Computed properties of CaGaAlTe4 (I222)

CaGaAlTe4 was derived from BaGaAlTe4 (I222; itself made from SrGa2Te4 by substitution) by replacing Ba by Ca.

How was it computed?
Quantum ESPRESSO relaxed the cell in PBE, with GBRV 1.5 ultrasoft PBE pseudopotentials, cutoffs of 50 Ry for the orbitals and 400 Ry for the density, and Gaussian smearing of 0.02 eV. That geometry also served for the hybrid HSE06@PBE (GPAW).

Computing times, on virtual CPUs of a shared server
Method | k-points | One run
PBE (Quantum ESPRESSO) | 5×5×5 | 2.9 min on 2 CPUs
HSE06@PBE (GPAW) | 3×3×3 | not given
One run is the wall time to compute the 7-atom cell from scratch, at fixed geometry with those k-points, plus any analysis of its bands, orbitals and charges, which differs between methods.

In a related crystal, the band gap still moved on a denser k-mesh. Spin-orbit coupling is left out of the properties listed below, though the crystal holds Te.

Where are the atoms?
The crystal is orthorhombic (I222). Its primitive cell in JSON:
{"lattice_angstrom": [[-3.3562, 4.0928, 4.0731], [3.3562, -4.0928, 4.0731], [3.3562, 4.0928, -4.0731]], "species": ["Al", "Ga", "Te", "Te", "Te", "Te", "Ca"], "fractional": [[0.5, 0.0, 0.5], [0.5, 0.5, 0.0], [0.1419, 0.5724, 0.0738], [0.4986, 0.0681, 0.9262], [0.5014, 0.4276, 0.5695], [0.8581, 0.9319, 0.4305], [0.0, 0.0, 0.0]]}

What does the calculation predict?
Property | Method and value
Band gap (eV) | PBE gives 0.59, HSE06@PBE gives 1.13
Formation energy (eV/atom) | PBE gives −0.712
Volume per atom (Å³) | PBE gives 31.97

In PBE the gap is indirect; the valence edge is mainly Te p; the conduction edge is mainly Te p and Ga s. Local-orbital LDA in the program SIESTA disagrees on the volume per atom, giving 29.46 Å³.

What is known of its stability?
At 0 K, the machine-learned potential MACE-MPA-0 finds no imaginary vibration in a supercell of 56 atoms.